Relaxed structures: AuAg5

In AuAg5, one Ag atom in 20 (site 2 of 3) was replaced by Li, Pd or Cd. All runs used one cell of 24 atoms, in which the atoms and the lattice relaxed.

AuAg5 (P-3m1), relaxed in PBEsol (Quantum ESPRESSO):
{"group": "P-3m1", "cell": {"a": 2.874, "c": 14.01}, "sites": [["Ag", "1a", 0, 0, 0], ["Ag", "2d", "1/3", "2/3", 0.1665], ["Ag", "2d", "1/3", "2/3", 0.6677], ["Au", "1b", 0, 0, 0.5]]}

Li substituting for Ag (site 2 of 3) in AuAg5 (P-3m1), 1 in 20, relaxed in PBEsol (Quantum ESPRESSO):
{"group": "P-3m1", "cell": {"a": 5.741, "c": 13.979}, "sites": [["Ag", "2d", "1/3", "2/3", 0.1654], ["Ag", "2d", "1/3", "2/3", 0.6674], ["Ag", "3e", 0, 0.5, 0], ["Ag", "6i", 0.1661, 0.3321, 0.8348], ["Ag", "6i", 0.1667, 0.3334, 0.3316], ["Au", "1b", 0, 0, 0.5], ["Au", "3f", 0, 0.5, 0.5], ["Li", "1a", 0, 0, 0]]}

Pd substituting for Ag (site 2 of 3) in AuAg5 (P-3m1), 1 in 20, relaxed in PBEsol (Quantum ESPRESSO):
{"group": "P-3m1", "cell": {"a": 5.736, "c": 13.989}, "sites": [["Ag", "2d", "1/3", "2/3", 0.1666], ["Ag", "2d", "1/3", "2/3", 0.6688], ["Ag", "3e", 0, 0.5, 0], ["Ag", "6i", 0.1659, 0.3318, 0.8349], ["Ag", "6i", 0.1666, 0.3332, 0.3321], ["Au", "1b", 0, 0, 0.5], ["Au", "3f", 0, 0.5, 0.5], ["Pd", "1a", 0, 0, 0]]}

Cd substituting for Ag (site 2 of 3) in AuAg5 (P-3m1), 1 in 20, relaxed in PBEsol (Quantum ESPRESSO):
{"group": "P-3m1", "cell": {"a": 5.753, "c": 14.078}, "sites": [["Ag", "2d", "1/3", "2/3", 0.1674], ["Ag", "2d", "1/3", "2/3", 0.6666], ["Ag", "3e", 0, 0.5, 0], ["Ag", "6i", 0.1668, 0.3336, 0.333], ["Ag", "6i", 0.1673, 0.3346, 0.8318], ["Au", "1b", 0, 0, 0.5], ["Au", "3f", 0, 0.5, 0.5], ["Cd", "1a", 0, 0, 0]]}
